Relaxed structures: SrBaRhO4

Biaxial strain was applied to SrBaRhO4 in the (001) plane. Positive strain is tensile. The atoms and the rest of the lattice relaxed, so that the only stress is the imposed one.

SrBaRhO4 (I4mm), -2.4% biaxial strain in the (001) plane, spin-polarized, relaxed in PBEsol (VASP):
{"group": "I4mm", "cell": {"a": 3.835, "c": 13.116}, "sites": [["Ba", "2a", 0, 0, 0.3502], ["O", "2a", 0, 0, 0.1543], ["O", "2a", 0, 0, 0.8393], ["O", "4b", 0, 0.5, 0.0087], ["Rh", "2a", 0, 0, 0.9974], ["Sr", "2a", 0, 0, 0.6414]]}

SrBaRhO4 (I4mm), -1.2% biaxial strain in the (001) plane, spin-polarized, relaxed in PBEsol (VASP):
{"group": "I4mm", "cell": {"a": 3.882, "c": 13.021}, "sites": [["Ba", "2a", 0, 0, 0.351], ["O", "2a", 0, 0, 0.1548], ["O", "2a", 0, 0, 0.8391], ["O", "4b", 0, 0.5, 0.0078], ["Rh", "2a", 0, 0, 0.9981], ["Sr", "2a", 0, 0, 0.6413]]}

SrBaRhO4 (I4mm), +1.2% biaxial strain in the (001) plane, spin-polarized, relaxed in PBEsol (VASP):
{"group": "I4mm", "cell": {"a": 3.976, "c": 12.831}, "sites": [["Ba", "2a", 0, 0, 0.3524], ["O", "2a", 0, 0, 0.1554], ["O", "2a", 0, 0, 0.8386], ["O", "4b", 0, 0.5, 0.0072], ["Rh", "2a", 0, 0, 0.9985], ["Sr", "2a", 0, 0, 0.6406]]}

SrBaRhO4 (I4mm), +2.4% biaxial strain in the (001) plane, spin-polarized, relaxed in PBEsol (VASP):
{"group": "I4mm", "cell": {"a": 4.023, "c": 12.733}, "sites": [["Ba", "2a", 0, 0, 0.3534], ["O", "2a", 0, 0, 0.1557], ["O", "2a", 0, 0, 0.8384], ["O", "4b", 0, 0.5, 0.0069], ["Rh", "2a", 0, 0, 0.9987], ["Sr", "2a", 0, 0, 0.64]]}

SrBaRhO4 (I4mm), +2.4% biaxial strain in the (001) plane, other dimensions held, spin-polarized, relaxed in PBEsol (VASP):
{"group": "I4mm", "cell": {"a": 4.023, "c": 12.926}, "sites": [["Ba", "2a", 0, 0, 0.353], ["O", "2a", 0, 0, 0.1549], ["O", "2a", 0, 0, 0.8399], ["O", "4b", 0, 0.5, 0.007], ["Rh", "2a", 0, 0, 0.9988], ["Sr", "2a", 0, 0, 0.6394]]}
